Relaxed structures: Ba8As4OH2

A uniaxial stress strained Ba8As4OH2 along [001]. Positive strain is tensile. Indices refer to the conventional cell of the ordered crystal (I4/mmm). The atoms and the rest of the lattice relaxed, so that the only stress is the imposed one.

Ba8As4OH2 (I4/mmm), -0.5% uniaxial strain along [001], relaxed in PBEsol:
{"group": "I4/mmm", "cell": {"a": 5.016, "c": 35.326}, "sites": [["As", "4e", 0, 0, 0.1802], ["As", "4e", 0, 0, 0.4342], ["Ba", "4c", 0, 0.5, 0], ["Ba", "4d", 0, 0.5, 0.25], ["Ba", "4e", 0, 0, 0.0863], ["Ba", "4e", 0, 0, 0.343], ["H", "4e", 0, 0, 0.2712], ["O", "2a", 0, 0, 0]]}

Ba8As4OH2 (I4/mmm), +0.5% uniaxial strain along [001], relaxed in PBEsol:
{"group": "I4/mmm", "cell": {"a": 5.006, "c": 35.681}, "sites": [["As", "4e", 0, 0, 0.1803], ["As", "4e", 0, 0, 0.434], ["Ba", "4c", 0, 0.5, 0], ["Ba", "4d", 0, 0.5, 0.25], ["Ba", "4e", 0, 0, 0.0864], ["Ba", "4e", 0, 0, 0.3428], ["H", "4e", 0, 0, 0.2714], ["O", "2a", 0, 0, 0]]}

Ba8As4OH2 (I4/mmm), +1% uniaxial strain along [001], relaxed in PBEsol:
{"group": "I4/mmm", "cell": {"a": 5.001, "c": 35.858}, "sites": [["As", "4e", 0, 0, 0.1804], ["As", "4e", 0, 0, 0.4339], ["Ba", "4c", 0, 0.5, 0], ["Ba", "4d", 0, 0.5, 0.25], ["Ba", "4e", 0, 0, 0.0865], ["Ba", "4e", 0, 0, 0.3427], ["H", "4e", 0, 0, 0.2715], ["O", "2a", 0, 0, 0]]}

Ba8As4OH2 (I4/mmm), +1% uniaxial strain along [001], other dimensions held, relaxed in PBEsol:
{"group": "I4/mmm", "cell": {"a": 5.011, "c": 35.858}, "sites": [["As", "4e", 0, 0, 0.1804], ["As", "4e", 0, 0, 0.4339], ["Ba", "4c", 0, 0.5, 0], ["Ba", "4d", 0, 0.5, 0.25], ["Ba", "4e", 0, 0, 0.0864], ["Ba", "4e", 0, 0, 0.3428], ["H", "4e", 0, 0, 0.2715], ["O", "2a", 0, 0, 0]]}
